Relaxed structures: HfN

In HfN, one N atom in 16 was replaced by C, O or P. All runs used one cell of 32 atoms, in which the atoms and the lattice relaxed.

C substituting for N in HfN (Fm-3m), 1 in 16, relaxed in PBE:
{"group": "Im-3m", "cell": {"a": 9.109}, "sites": [["C", "2a", 0, 0, 0], ["Hf", "8c", 0.25, 0.25, 0.25], ["Hf", "12d", 0, 0.25, 0.5], ["Hf", "12e", 0, 0, 0.2477], ["N", "6b", 0, 0, 0.5], ["N", "24h", 0, 0.2507, 0.2507]]}

O substituting for N in HfN (Fm-3m), 1 in 16, relaxed in PBE:
{"group": "Im-3m", "cell": {"a": 9.105}, "sites": [["Hf", "8c", 0.25, 0.25, 0.25], ["Hf", "12d", 0, 0.25, 0.5], ["Hf", "12e", 0, 0, 0.2611], ["N", "6b", 0, 0, 0.5], ["N", "24h", 0, 0.2482, 0.2482], ["O", "2a", 0, 0, 0]]}

P substituting for N in HfN (Fm-3m), 1 in 16, relaxed in PBE:
{"group": "Im-3m", "cell": {"a": 9.196}, "sites": [["Hf", "8c", 0.25, 0.25, 0.25], ["Hf", "12d", 0, 0.25, 0.5], ["Hf", "12e", 0, 0, 0.2643], ["N", "6b", 0, 0, 0.5], ["N", "24h", 0, 0.2517, 0.2517], ["P", "2a", 0, 0, 0]]}
